Relaxed structures: YFe2Si2

In YFe2Si2, one Fe atom in 10 was replaced by Cu or Pt. All runs used one cell of 25 atoms, in which the atoms and the lattice relaxed.

Cu substituting for Fe in YFe2Si2 (I4/mmm), 1 in 10, relaxed in PBEsol (VASP):
{"group": "I-4", "cell": {"a": 8.732, "c": 9.533}, "sites": [["Cu", "2d", 0, 0.5, 0.75], ["Fe", "2c", 0, 0.5, 0.25], ["Fe", "8g", 0.0985, 0.2042, 0.7501], ["Fe", "8g", 0.099, 0.1994, 0.2497], ["Si", "4e", 0, 0, 0.1338], ["Si", "8g", 0.1009, 0.7005, 0.3649], ["Si", "8g", 0.1034, 0.7073, 0.6269], ["Y", "2b", 0, 0, 0.5], ["Y", "8g", 0.0993, 0.7007, 0.0018]]}

Pt substituting for Fe in YFe2Si2 (I4/mmm), 1 in 10, relaxed in PBEsol (VASP):
{"group": "I-4", "cell": {"a": 8.793, "c": 9.499}, "sites": [["Fe", "2c", 0, 0.5, 0.25], ["Fe", "8g", 0.0973, 0.2005, 0.2488], ["Fe", "8g", 0.0997, 0.2011, 0.75], ["Pt", "2d", 0, 0.5, 0.75], ["Si", "4e", 0, 0, 0.1343], ["Si", "8g", 0.1009, 0.7, 0.365], ["Si", "8g", 0.1052, 0.7108, 0.6284], ["Y", "2b", 0, 0, 0.5], ["Y", "8g", 0.0995, 0.7014, 0.0018]]}
